Relaxed structures: TiTe2

A uniaxial stress strained TiTe2 along [1-100]. Positive strain is tensile. The atoms and the rest of the lattice relaxed, so that the only stress is the imposed one.

TiTe2 (P-3m1), -1.2% uniaxial strain along [1-100], relaxed in PBE+D3(BJ) (VASP):
{"group": "C2/m", "cell": {"a": 6.325, "b": 3.708, "c": 6.388, "beta": 90.34}, "sites": [["Te", "4i", 0.1669, 0.5, 0.272], ["Ti", "2a", 0, 0, 0]]}

TiTe2 (P-3m1), +1.2% uniaxial strain along [1-100], relaxed in PBE+D3(BJ) (VASP):
{"group": "C2/m", "cell": {"a": 6.479, "b": 3.686, "c": 6.352, "beta": 90.32}, "sites": [["Te", "4i", 0.1665, 0.5, 0.7286], ["Ti", "2a", 0, 0, 0]]}

TiTe2 (P-3m1), +2.4% uniaxial strain along [1-100], relaxed in PBE+D3(BJ) (VASP):
{"group": "C2/m", "cell": {"a": 6.556, "b": 3.676, "c": 6.332, "beta": 90.62}, "sites": [["Te", "4i", 0.1663, 0.5, 0.7289], ["Ti", "2a", 0, 0, 0]]}

TiTe2 (P-3m1), +2.4% uniaxial strain along [1-100], other dimensions held, relaxed in PBE+D3(BJ) (VASP):
{"group": "C2/m", "cell": {"a": 6.556, "b": 3.696, "c": 6.37, "beta": 90.0}, "sites": [["Te", "4i", 0.1683, 0.5, 0.7306], ["Ti", "2a", 0, 0, 0]]}
